W3VS2Se4Te2 (P3m1)

W3VS2Se4Te2 was modelled from W3MoS2Se4Te2 (P3m1) by replacing Mo by V.

Structure relaxed by r2SCAN+D3(BJ) in the program VASP. Also run on that structure: PBEsol+SOC (VASP). Relaxed separately: rev-vdW-DF2 (VASP).

Computing times, on virtual CPUs of a shared Intel Xeon server
Method | k-points | One run
r2SCAN+D3(BJ) (VASP) | 10×10×1 | not given
r2SCAN+D3(BJ) (GPAW) | 10×10×1 | 16 min on 8 CPUs
rev-vdW-DF2 (VASP) | 10×10×1 | not given
PBEsol+SOC (VASP) | 10×10×1 | not given
HLE17 (VASP) | 10×10×1 | not given
HSEsol (VASP) | 6×6×1 | not given
One run is the wall time to compute the 12-atom cell from scratch, at fixed geometry with those k-points, plus any analysis of its bands, orbitals and charges, which differs between methods.

The formation energy's elemental references include the S8 molecule. The density of states is a broadened average over interpolated bands, and can be 20% or more from the value at the Fermi level itself. The spins were started parallel, and another order may lie lower.

The crystal is trigonal (P3m1). Its primitive cell in POSCAR format:
W3VS2Se4Te2
1.0
3.3207 0 0
-1.6603 2.8758 0
0 0 26.2559
S Se V Te W
2 4 1 2 3
Direct
0.3333 0.6667 0.0319
0.3333 0.6667 0.9166
0 0 0.1517
0 0 0.2722
0 0 0.6709
0 0 0.7972
0.3333 0.6667 0.2119
0.3333 0.6667 0.3991
0.3333 0.6667 0.5433
0 0 0.9742
0 0 0.4712
0.3333 0.6667 0.7341

Property | Method and value
Band gap (eV) | r2SCAN+D3(BJ) gives 0.02, rev-vdW-DF2 gives 0.00, PBEsol+SOC gives 0.00
Formation energy (eV/atom) | r2SCAN+D3(BJ) gives −0.586, rev-vdW-DF2 gives −0.532
Spin moment per atom (μB) | r2SCAN+D3(BJ) gives 0.08, rev-vdW-DF2 gives 0.07, PBEsol+SOC gives 0.07
Volume per atom (Å³) | r2SCAN+D3(BJ) gives 20.89, rev-vdW-DF2 gives 20.85
Density of states within 0.4 eV of E_F (states/eV per atom) | rev-vdW-DF2 gives 0.24, PBEsol+SOC gives 0.25

The r2SCAN+D3(BJ) gap is so narrow that the bands may be crossed or inverted. The hybrid HSE06+D3(BJ) in the program VASP has no result, as it failed a test of convergence.